Crystal record: Cd3Cu3TeS3Se2 (Cm)

Cd3Cu3TeS3Se2 was built from Cd3Zn3S4Se2 (Cm; itself made from ZnS by substitution) by replacing 25% of the S by Te in an ordered pattern, then replacing Zn by Cu.

The DFT code relaxed the cell in r2SCAN, with the DFT code's soft PAW datasets, plane waves to 500 eV, Gaussian smearing of 0.1 eV. A copy was also relaxed with PBEsol and the machine-learned potential SevenNet-l3i5.

Computing times, on virtual CPUs of a shared Intel Xeon server
Method | k-points | One run
r2SCAN | 8×4×8 | 2 min on 12 CPUs
PBEsol | 8×4×8 | 3 min on 12 CPUs
SevenNet-l3i5 | n/a | under 1 s on 1 CPU
One run is the wall time to compute the 12-atom cell from scratch, at fixed geometry with those k-points, plus any analysis of its bands, orbitals and charges, which differs between methods.

The formation energy's elemental references include the S8 molecule. The density of states is a broadened average over interpolated bands, and can be 20% or more from the value at the Fermi level itself.

Formation energy (eV/atom): r2SCAN gives −0.437, PBEsol gives −0.314, SevenNet-l3i5 gives −0.324
Volume per atom (Å³): r2SCAN gives 23.30, PBEsol gives 22.64, SevenNet-l3i5 gives 23.97
Bulk modulus (GPa): SevenNet-l3i5 gives 54
Density of states within 0.4 eV of E_F (states/eV per atom): r2SCAN gives 0.52, PBEsol gives 0.50

It has no band gap in r2SCAN.

At 0 K, SevenNet-l3i5 finds no imaginary vibration in a supercell of 24 atoms.

The crystal is monoclinic (Cm). Its primitive cell in extended XYZ format, in Å:
12
Lattice="0 3.9899 0 1.7925 0 -7.9586 -8.7893 -1.9949 -0.0658" pbc="T T T"
Te -2.718 0 -6.838
S -0.441 1.995 -4.384
S -5.889 1.995 -5.902
S -7.24 1.995 -1.65
Cu -6.964 1.995 -7.918
Cu -4.915 0 -5.453
Cu -1.209 1.995 -6.489
Se -3.896 0 -3.248
Se -1.31 1.995 -0.153
Cd -2.269 1.995 -2.637
Cd -7.726 1.995 -4.142
Cd -5.743 0 -1.387